Orthorhombic TaCoCu2 from first principles

TaCoCu2 was derived from TaNiCu2 (Pmmn) by replacing Ni by Co.

How was it computed?
r2SCAN: meta-GGA DFT (VASP), gave the structure
PBEsol: plane-wave DFT (VASP), relaxed for itself
SevenNet-l3i5: machine-learned potential, relaxed for itself

Computing times, on virtual CPUs of a shared Intel Xeon server
Method | k-points | One run
r2SCAN (VASP) | 9×7×8 | not given
PBEsol (VASP) | 9×7×8 | not given
SevenNet-l3i5 | n/a | under 1 s on 1 CPU
PBEsol+DMFT (w2dynamics) | 8×8×8 | 9.1 min on 8 CPUs
One run is the wall time to compute the 8-atom cell from scratch, at fixed geometry with those k-points, plus any analysis of its bands, orbitals and charges, which differs between methods. DMFT's k-points and times are for primitive cells, which can have fewer atoms, and one run covers its bands and all the iterations of its loop.

The properties listed below are for a state with no moment on Co. The density of states is a broadened average over interpolated bands, and can be 20% or more from the value at the Fermi level itself.

Where are the atoms?
The crystal is orthorhombic, Pmmn (No. 59, origin choice 1), with a = 4.313 Å, b = 4.923 Å, c = 4.742 Å. Its sites are Co 2b (1/2, 0, 0.153); Cu 4e (0, 0.252, 0.367); Ta 2a (0, 0, 0.877).

What is known of its stability?
At 0 K, SevenNet-l3i5 finds no imaginary vibration in a supercell of 64 atoms.

What does the calculation predict?
Property | r2SCAN | PBEsol | SevenNet-l3i5
Formation energy (eV/atom) | 0.015 | −0.066 | −0.080
Volume per atom (Å³) | 12.59 | 12.43 | 12.80
Bulk modulus (GPa) | n/a | n/a | 168
Density of states at E_F (states/eV per atom) | 0.47 | 0.47 | n/a

It has no band gap in r2SCAN. Dynamical mean-field theory (PBEsol+DMFT in w2dynamics; U = 7.3 eV and J = 0.88 eV on Co d) describes the paramagnet at 600 K. Such results depend on U and J. The paramagnet is a Fermi liquid. It has a mass enhancement of 1.1 and no large unscreened d moment.